Trigonal KRhO2 from first principles

This crystal was derived from NaRhS2 (P-3m1) by replacing Na by K, then replacing S by O.

Our DFT code relaxed the cell in HSE06, with our DFT code's soft PAW datasets, plane waves to 420 eV, Gaussian smearing of 0.02 eV. That geometry also served for RPA@r2SCAN (VASP). A copy was also relaxed with r2SCAN (our DFT code) and the machine-learned potential MACE-MPA-0.

Computing times, on virtual CPUs of a shared AMD EPYC server
Method | k-points | One run
HSE06 (our DFT code) | 10×10×5 | 35 s on 2 CPUs
r2SCAN (our DFT code) | 10×10×5 | 24 s on 1 CPU
r2SCAN+D3(BJ)-ATM (our DFT code) | 10×10×5 | 15 s on 1 CPU
OFR2 (VASP) | 10×10×5 | not given
RPA@r2SCAN (VASP) | n/a | not given
MACE-MPA-0 | n/a | under 1 s on 1 CPU
One run is the wall time to compute the 4-atom cell from scratch, at fixed geometry with those k-points, plus any analysis of its bands, orbitals and charges, which differs between methods. The RPA's time for a cell covers about twenty starts of its program, on the primitive cell and several k-meshes, which count as one run.

The RPA's numerical error is about 5 meV per atom in a crystal with a clear gap and 15 in one without, or at times three times that, so it doesn't resolve smaller differences.

The crystal is trigonal (P-3m1). Its primitive cell in extended XYZ format, in Å:
4
Lattice="1.566 2.7124 0 1.566 -2.7124 0 0 0 -5.9982" pbc="T T T"
K 0 0 0
O 1.566 -0.904 -1.99
O 1.566 0.904 -4.008
Rh 0 0 -2.999

At 0 K, HSE06 finds no imaginary vibration at the zone centre.

Band gap (eV): HSE06 gives 3.42, r2SCAN gives 1.92
Formation energy (eV/atom): HSE06 gives −1.140, r2SCAN gives −1.208, RPA@r2SCAN gives −1.187, MACE-MPA-0 gives −1.116
Volume per atom (Å³): HSE06 gives 12.74, r2SCAN gives 12.85, MACE-MPA-0 gives 13.54
Bulk modulus (GPa): MACE-MPA-0 gives 100
Harmonic-mean electron mass (m_e): r2SCAN gives 1.075
Harmonic-mean hole mass (m_e): r2SCAN gives 3.53
Shear modulus (GPa): MACE-MPA-0 gives 41
Debye temperature from elasticity (K): MACE-MPA-0 gives 387

In HSE06 the gap is indirect. PBEsol in our DFT code disagrees on the shear modulus, giving 57 GPa.